Relaxed structures: BaIrRh2In4

In BaIrRh2In4, a fraction x of the Ba atoms was replaced by Sr. Every composition used one cell of 16 atoms with 2 of these sites, and the atoms and the lattice relaxed.

BaIrRh2In4 (C2/m), relaxed in r2SCAN:
{"group": "C2/m", "cell": {"a": 7.816, "b": 4.51, "c": 10.596, "beta": 104.21}, "sites": [["Ba", "2a", 0, 0, 0], ["In", "4i", 0.0897, 0.5, 0.7696], ["In", "4i", 0.1344, 0, 0.4038], ["Ir", "2d", 0, 0.5, 0.5], ["Rh", "4i", 0.2257, 0, 0.6757]]}

BaIrRh2In4 (C2/m), relaxed in PBEsol:
{"group": "C2/m", "cell": {"a": 7.774, "b": 4.487, "c": 10.419, "beta": 104.35}, "sites": [["Ba", "2a", 0, 0, 0], ["In", "4i", 0.091, 0.5, 0.7736], ["In", "4i", 0.1338, 0, 0.4018], ["Ir", "2d", 0, 0.5, 0.5], ["Rh", "4i", 0.226, 0, 0.6767]]}

BaIrRh2In4 (C2/m), relaxed in HSE06:
{"group": "C2/m", "cell": {"a": 7.792, "b": 4.505, "c": 10.618, "beta": 104.09}, "sites": [["Ba", "2a", 0, 0, 0], ["In", "4i", 0.0891, 0.5, 0.768], ["In", "4i", 0.1348, 0, 0.4049], ["Ir", "2d", 0, 0.5, 0.5], ["Rh", "4i", 0.2253, 0, 0.675]]}

BaSrIr2Rh4In8 (P2/m), relaxed in PBEsol:
{"group": "P2/m", "cell": {"a": 7.764, "b": 4.48, "c": 10.235, "beta": 104.59}, "sites": [["Ba", "1e", 0.5, 0.5, 0], ["In", "2m", 0.1334, 0, 0.4022], ["In", "2m", 0.4038, 0, 0.2217], ["In", "2n", 0.0891, 0.5, 0.7798], ["In", "2n", 0.3665, 0.5, 0.6015], ["Ir", "1f", 0, 0.5, 0.5], ["Ir", "1g", 0.5, 0, 0.5], ["Rh", "2m", 0.2276, 0, 0.6839], ["Rh", "2n", 0.2733, 0.5, 0.3214], ["Sr", "1a", 0, 0, 0]]}

BaSrIr2Rh4In8 (P2/m), relaxed in HSE06:
{"group": "P2/m", "cell": {"a": 7.784, "b": 4.496, "c": 10.431, "beta": 104.3}, "sites": [["Ba", "1e", 0.5, 0.5, 0], ["In", "2m", 0.1346, 0, 0.4054], ["In", "2m", 0.4059, 0, 0.2272], ["In", "2n", 0.0868, 0.5, 0.7735], ["In", "2n", 0.3656, 0.5, 0.5985], ["Ir", "1f", 0, 0.5, 0.5], ["Ir", "1g", 0.5, 0, 0.5], ["Rh", "2m", 0.2269, 0, 0.6822], ["Rh", "2n", 0.2739, 0.5, 0.3233], ["Sr", "1a", 0, 0, 0]]}

SrIrRh2In4 (C2/m), relaxed in r2SCAN:
{"group": "C2/m", "cell": {"a": 7.79, "b": 4.493, "c": 10.188, "beta": 104.78}, "sites": [["In", "4i", 0.0936, 0.5, 0.7815], ["In", "4i", 0.1334, 0, 0.4007], ["Ir", "2d", 0, 0.5, 0.5], ["Rh", "4i", 0.2293, 0, 0.6866], ["Sr", "2a", 0, 0, 0]]}

SrIrRh2In4 (C2/m), relaxed in PBEsol:
{"group": "C2/m", "cell": {"a": 7.757, "b": 4.473, "c": 10.018, "beta": 104.97}, "sites": [["In", "4i", 0.095, 0.5, 0.7856], ["In", "4i", 0.1327, 0, 0.3986], ["Ir", "2d", 0, 0.5, 0.5], ["Rh", "4i", 0.2295, 0, 0.6874], ["Sr", "2a", 0, 0, 0]]}

SrIrRh2In4 (C2/m), relaxed in HSE06:
{"group": "C2/m", "cell": {"a": 7.777, "b": 4.485, "c": 10.217, "beta": 104.73}, "sites": [["In", "4i", 0.0932, 0.5, 0.7795], ["In", "4i", 0.1337, 0, 0.4017], ["Ir", "2d", 0, 0.5, 0.5], ["Rh", "4i", 0.2293, 0, 0.6857], ["Sr", "2a", 0, 0, 0]]}
